Tetragonal CdMg2Cu2 from first principles

CdMg2Cu2 was modelled from CaMg2Cu2 (I4/mmm) by replacing Ca by Cd.

Method
Structure relaxed by r2SCAN in our DFT code. Relaxed separately: the hybrid HSE06 (our DFT code) and the machine-learned potential MACE-MPA-0.

Computing times, on virtual CPUs of a shared AMD EPYC server
Method | k-points | One run
r2SCAN (our DFT code) | 9×9×9 | 36 s on 1 CPU
MS2 (VASP) | 9×9×9 | not given
MS1 (VASP) | 9×9×9 | not given
HSE06 (our DFT code) | 7×7×7 | 30 s on 4 CPUs
MACE-MPA-0 | n/a | under 1 s on 1 CPU
One run is the wall time to compute the 5-atom cell from scratch, at fixed geometry with those k-points, plus any analysis of its bands, orbitals and charges, which differs between methods.

A machine-learned potential finds that this structure, once disturbed, distorts and gains at least 101 meV per atom. HSE06 tends to make a metal's bands too wide and its moments too large, so a GGA is often nearer to measurement. The density of states is a broadened average over interpolated bands, and can be 20% or more from the value at the Fermi level itself.

Structure
The crystal is tetragonal (I4/mmm). Its primitive cell in JSON:
{"lattice_angstrom": [[0.0, -3.9933, 0.0], [-3.9933, 0.0, 0.0], [1.9967, -1.9967, -5.7175]], "species": ["Mg", "Mg", "Cd", "Cu", "Cu"], "fractional": [[0.75, 0.75, 0.5], [0.25, 0.25, 0.5], [0.0, 0.0, 0.0], [0.4, 0.6, 0.1999], [0.6, 0.4, 0.8001]]}

Properties
Formation energy (eV/atom): r2SCAN gives 0.205, HSE06 gives 0.162, MACE-MPA-0 gives 0.146
Volume per atom (Å³): r2SCAN gives 18.24, HSE06 gives 18.92, MACE-MPA-0 gives 19.04
Density of states at E_F (states/eV per atom): r2SCAN gives 0.30, HSE06 gives 0.33
Highest phonon at Γ (cm⁻¹): r2SCAN gives 349, HSE06 gives 334, MACE-MPA-0 gives 320

It has no band gap in r2SCAN. It has none in HSE06 either. With 13×13×13 k-points in place of 9×9×9, r2SCAN gives a density of states at E_F of 0.33 states/eV per atom.

Stability
At 0 K, r2SCAN finds no imaginary vibration at the zone centre, though PBEsol in our DFT code finds it unstable against strain. In r2SCAN it is unstable against its elements.